Relaxed structures: Pd4Au3

In Pd4Au3, a fraction x of the Au atoms was replaced by Ag. Every composition used one cell of 14 atoms with 6 of these sites, and the atoms and the lattice relaxed.

Pd4Au3 (C2/m), relaxed in r2SCAN (VASP):
{"group": "C2/m", "cell": {"a": 4.882, "b": 19.976, "c": 2.823, "beta": 125.28}, "sites": [["Au", "2a", 0, 0, 0], ["Au", "4g", 0, 0.1443, 0], ["Pd", "4g", 0, 0.2848, 0], ["Pd", "4g", 0, 0.428, 0]]}

Pd4Au3 (C2/m), relaxed in PBEsol (VASP):
{"group": "C2/m", "cell": {"a": 4.833, "b": 19.742, "c": 2.797, "beta": 125.34}, "sites": [["Au", "2a", 0, 0, 0], ["Au", "4g", 0, 0.1442, 0], ["Pd", "4g", 0, 0.2848, 0], ["Pd", "4g", 0, 0.4281, 0]]}

Pd4AgAu2 (C2/c), relaxed in PBEsol (VASP):
{"group": "C2/c", "cell": {"a": 4.838, "b": 19.67, "c": 4.84, "beta": 109.78}, "sites": [["Ag", "4e", 0, 0.1062, 0.75], ["Au", "4e", 0, 0.2504, 0.75], ["Au", "4e", 0, 0.3945, 0.75], ["Pd", "4e", 0, 0.035, 0.25], ["Pd", "4e", 0, 0.1782, 0.25], ["Pd", "4e", 0, 0.322, 0.25], ["Pd", "4e", 0, 0.4654, 0.25]]}

Pd4Ag2Au (C2), relaxed in PBEsol (VASP):
{"group": "C2", "cell": {"a": 4.846, "b": 19.582, "c": 4.846, "beta": 110.18}, "sites": [["Ag", "2a", 0, 0.8562, 0], ["Ag", "2a", 0, 0, 0], ["Ag", "2b", 0, 0.3563, 0.5], ["Ag", "2b", 0, 0.6436, 0.5], ["Au", "2a", 0, 0.1444, 0], ["Au", "2b", 0, 0.4994, 0.5], ["Pd", "2a", 0, 0.2849, 0], ["Pd", "2a", 0, 0.4281, 0], ["Pd", "2a", 0, 0.5716, 0], ["Pd", "2a", 0, 0.7152, 0], ["Pd", "2b", 0, 0.0715, 0.5], ["Pd", "2b", 0, 0.2153, 0.5], ["Pd", "2b", 0, 0.7853, 0.5], ["Pd", "2b", 0, 0.9283, 0.5]]}

Pd8Ag5Au (C2/m), relaxed in PBEsol (VASP):
{"group": "C2/m", "cell": {"a": 4.85, "b": 19.545, "c": 4.85, "beta": 110.43}, "sites": [["Ag", "2a", 0, 0, 0], ["Ag", "4g", 0, 0.1439, 0], ["Ag", "4h", 0, 0.3563, 0.5], ["Au", "2d", 0, 0.5, 0.5], ["Pd", "4g", 0, 0.2849, 0], ["Pd", "4g", 0, 0.4284, 0], ["Pd", "4h", 0, 0.0717, 0.5], ["Pd", "4h", 0, 0.2153, 0.5]]}

Pd4Ag3 (C2/m), relaxed in r2SCAN (VASP):
{"group": "C2/m", "cell": {"a": 4.909, "b": 19.736, "c": 2.794, "beta": 124.68}, "sites": [["Ag", "2a", 0, 0, 0], ["Ag", "4g", 0, 0.1437, 0], ["Pd", "4g", 0, 0.2851, 0], ["Pd", "4g", 0, 0.4285, 0]]}

Pd4Ag3 (C2/m), relaxed in PBEsol (VASP):
{"group": "C2/m", "cell": {"a": 4.854, "b": 19.496, "c": 2.762, "beta": 124.66}, "sites": [["Ag", "2a", 0, 0, 0], ["Ag", "4g", 0, 0.1435, 0], ["Pd", "4g", 0, 0.285, 0], ["Pd", "4g", 0, 0.4285, 0]]}
